Relaxed structures: NbW2Mo4

Films of NbW2Mo4 with (100) faces were cut to different thicknesses. Each has the bulk's composition, and bare surfaces. Indices refer to the conventional cell of the ordered crystal (Fmmm). The in-plane lattice was held at the bulk's, and all atoms relaxed.

NbW2Mo4 (Fmmm), relaxed in PBEsol:
{"group": "Fmmm", "cell": {"a": 3.153, "b": 4.458, "c": 31.271}, "sites": [["Mo", "8i", 0, 0, 0.0735], ["Mo", "8i", 0, 0, 0.3565], ["Nb", "4b", 0, 0, 0.5], ["W", "8i", 0, 0, 0.2142]]}

The (100) surface of NbW2Mo4 (Fmmm), 4.7 Å film, relaxed in r2SCAN:
21
Lattice="4.4862 0 0 -2.2431 15.7325 0 0 0 16.1529" pbc="T T F"
W 2.243 7.06 6.524
W 0 8.672 6.524
Nb 0 0 6.573
Mo 2.243 2.683 6.775
Mo 0 4.268 6.754
Mo 2.243 11.464 6.754
Mo 0 13.05 6.775
Nb 2.243 0 8.076
Mo 0 2.101 8.076
Mo 2.243 4.854 8.076
W 0 6.748 8.076
W 2.243 8.984 8.076
Mo 0 10.879 8.076
Mo 2.243 13.631 8.076
Mo 2.243 2.683 9.378
Mo 0 4.268 9.399
Mo 2.243 11.464 9.399
Mo 0 13.05 9.378
Nb 0 0 9.58
W 2.243 7.06 9.629
W 0 8.672 9.629

The (100) surface of NbW2Mo4 (Fmmm), 4.7 Å film, relaxed in PBEsol:
21
Lattice="4.4577 0 0 -2.2288 15.6354 0 0 0 16.1529" pbc="T T F"
W 2.229 7.015 6.534
W 0 8.621 6.534
Nb 0 0 6.578
Mo 0 4.235 6.746
Mo 2.229 11.4 6.746
Mo 2.229 2.654 6.768
Mo 0 12.981 6.768
Nb 2.229 0 8.076
Mo 0 2.087 8.076
Mo 2.229 4.815 8.076
W 0 6.685 8.076
W 2.229 8.95 8.076
Mo 0 10.821 8.076
Mo 2.229 13.548 8.076
Mo 2.229 2.654 9.385
Mo 0 4.235 9.407
Mo 2.229 11.4 9.407
Mo 0 12.981 9.385
Nb 0 0 9.575
W 2.229 7.015 9.619
W 0 8.621 9.619

The (100) surface of NbW2Mo4 (Fmmm), 6.3 Å film, relaxed in r2SCAN:
28
Lattice="4.4862 0 0 -2.2431 15.7325 0 0 0 17.7293" pbc="T T F"
Nb 0 0 6.445
W 2.243 7.044 6.585
W 0 8.688 6.585
Mo 2.243 2.23 6.711
Mo 0 4.575 6.661
Mo 2.243 11.158 6.661
Mo 0 13.503 6.711
Mo 0 2.337 7.988
Mo 2.243 4.467 7.956
Mo 0 11.266 7.956
Mo 2.243 13.396 7.988
Nb 2.243 0 8.056
W 0 6.686 8.076
W 2.243 9.046 8.076
Nb 0 0 9.673
Mo 2.243 2.337 9.742
W 2.243 6.686 9.653
W 0 9.046 9.653
Mo 0 13.396 9.742
Mo 0 4.467 9.774
Mo 2.243 11.266 9.774
Mo 0 2.23 11.018
Mo 2.243 13.503 11.018
Mo 2.243 4.575 11.068
W 0 7.044 11.144
W 2.243 8.688 11.144
Mo 0 11.158 11.068
Nb 2.243 0 11.284

The (100) surface of NbW2Mo4 (Fmmm), 6.3 Å film, relaxed in PBEsol:
28
Lattice="4.4577 0 0 -2.2288 15.6354 0 0 0 17.7293" pbc="T T F"
Nb 0 0 6.466
W 2.229 6.98 6.595
W 0 8.656 6.595
Mo 2.229 2.221 6.72
Mo 0 4.545 6.671
Mo 2.229 11.09 6.671
Mo 0 13.415 6.72
Mo 0 2.314 8.002
Mo 2.229 4.438 7.97
Mo 0 11.197 7.97
Mo 2.229 13.321 8.002
Nb 2.229 0 8.07
W 0 6.643 8.079
W 2.229 8.993 8.079
Nb 0 0 9.659
Mo 2.229 2.314 9.727
W 2.229 6.643 9.65
W 0 8.993 9.65
Mo 0 13.321 9.727
Mo 0 4.438 9.759
Mo 2.229 11.197 9.759
Mo 0 2.221 11.009
Mo 2.229 13.415 11.009
Mo 2.229 4.545 11.059
W 0 6.98 11.134
W 2.229 8.656 11.134
Mo 0 11.09 11.059
Nb 2.229 0 11.263

The (100) surface of NbW2Mo4 (Fmmm), 7.9 Å film, relaxed in r2SCAN:
35
Lattice="4.4862 0 0 -2.2431 15.7325 0 0 0 19.3057" pbc="T T F"
Nb 0 0 6.502
Mo 2.243 2.605 6.599
Mo 0 4.266 6.615
W 2.243 7.031 6.603
W 0 8.701 6.603
Mo 2.243 11.466 6.615
Mo 0 13.128 6.599
Nb 2.243 0 8.001
Mo 0 2.26 8.053
Mo 2.243 4.539 8.062
W 0 6.703 8.084
W 2.243 9.03 8.084
Mo 0 11.193 8.062
Mo 2.243 13.473 8.053
Nb 0 0 9.653
Mo 2.243 2.302 9.653
Mo 0 4.465 9.653
W 2.243 6.777 9.653
W 0 8.955 9.653
Mo 2.243 11.267 9.653
Mo 0 13.43 9.653
Mo 2.243 4.539 11.243
W 0 6.703 11.222
W 2.243 9.03 11.222
Mo 0 11.193 11.243
Nb 2.243 0 11.305
Mo 0 2.26 11.253
Mo 2.243 13.473 11.253
Mo 2.243 2.605 12.707
Mo 0 4.266 12.69
W 2.243 7.031 12.702
W 0 8.701 12.702
Mo 2.243 11.466 12.69
Mo 0 13.128 12.707
Nb 0 0 12.804

The (100) surface of NbW2Mo4 (Fmmm), 7.9 Å film, relaxed in PBEsol:
35
Lattice="4.4577 0 0 -2.2288 15.6354 0 0 0 19.3057" pbc="T T F"
Nb 0 0 6.526
Mo 2.229 2.563 6.626
Mo 0 4.25 6.639
W 2.229 6.975 6.619
W 0 8.66 6.619
Mo 2.229 11.386 6.639
Mo 0 13.073 6.626
Nb 2.229 0 8.012
Mo 0 2.236 8.064
Mo 2.229 4.513 8.072
W 0 6.651 8.09
W 2.229 8.985 8.09
Mo 0 11.123 8.072
Mo 2.229 13.399 8.064
Nb 0 0 9.653
Mo 2.229 2.283 9.653
Mo 0 4.427 9.653
W 2.229 6.734 9.653
W 0 8.901 9.653
Mo 2.229 11.209 9.653
Mo 0 13.352 9.653
Mo 0 2.236 11.242
Mo 2.229 4.513 11.234
W 0 6.651 11.216
W 2.229 8.985 11.216
Mo 0 11.123 11.234
Mo 2.229 13.399 11.242
Nb 2.229 0 11.294
Mo 2.229 2.563 12.68
Mo 0 4.25 12.667
W 2.229 6.975 12.686
W 0 8.66 12.686
Mo 2.229 11.386 12.667
Mo 0 13.073 12.68
Nb 0 0 12.78
